Crystal record: Ga2TeS (P63mc)

The starting structure is that of GaTe (P6_3/mmc), with 1/2 of the Te replaced by S in one ordered arrangement.

We optimised the atoms and lattice with plane-wave HSE06+D3 in VASP, keeping the symmetry. For comparison we relaxed it with r2SCAN+D3(BJ) (our DFT code) and the machine-learned potential MACE-MPA-0+D3(BJ).

Computing times, on virtual CPUs of a shared AMD EPYC server
Method | k-points | One run
HSE06+D3 (VASP) | 4×4×1 | not given
r2SCAN+D3(BJ) (our DFT code) | 8×8×2 | 40 s on 1 CPU
v2-sregTM (VASP) | 8×8×2 | not given
r2SCAN+D4 (VASP) | 8×8×2 | not given
DSH (our DFT code) | 4×4×1 | 51 s on 1 CPU
MACE-MPA-0+D3(BJ) | n/a | under 1 s on 1 CPU
One run is the wall time to compute the 8-atom cell from scratch, at fixed geometry with those k-points, plus any analysis of its bands, orbitals and charges, which differs between methods. One run of DSH (our DFT code) leaves out the run for its permittivity. Semilocal runs correct the energies, forces and stresses of HSE06+D3 (VASP) for a coarse k-mesh, and a single run's time leaves them out.

Spin-orbit coupling is left out of the properties listed below, though the crystal holds Te. The formation energy's elemental references include the S8 molecule. HSE06+D3 (VASP): In tests on layered crystals, this functional mostly had a layer's own lattice within 1%, but put the layers 2 to 3% too far apart. The HSE06+D3 k-mesh is coarse, which can put its gap about 0.05 eV off.

The crystal is hexagonal (P63mc). Its primitive cell in extended XYZ format, in Å:
8
Lattice="-1.9221 3.3292 0 -1.9221 -3.3292 0 0 0 16.7009" pbc="T T T"
S -1.922 1.11 1.897
S -1.922 -1.11 10.247
Ga -1.922 -1.11 2.85
Ga -1.922 1.11 11.201
Ga -1.922 1.11 13.65
Ga -1.922 -1.11 5.299
Te -1.922 -1.11 15.005
Te -1.922 1.11 6.655

At 0 K, HSE06+D3 finds no imaginary vibration at the zone centre.

Property | HSE06+D3 | r2SCAN+D3(BJ) | MACE-MPA-0+D3(BJ)
Band gap (eV) | 1.46 | 1.10 | n/a
Formation energy (eV/atom) | n/a | −0.549 | −0.473
Volume per atom (Å³) | 26.72 | 25.89 | 25.92
Bulk modulus (GPa) | n/a | n/a | 30
Harmonic-mean electron mass (m_e) | n/a | 0.209 | n/a

Local-orbital PBEsol+D3(BJ) in the program SIESTA disagrees on the band gap, giving 0.47 eV. rVV10 in our DFT code disagrees on the band gap, giving 0.49 eV.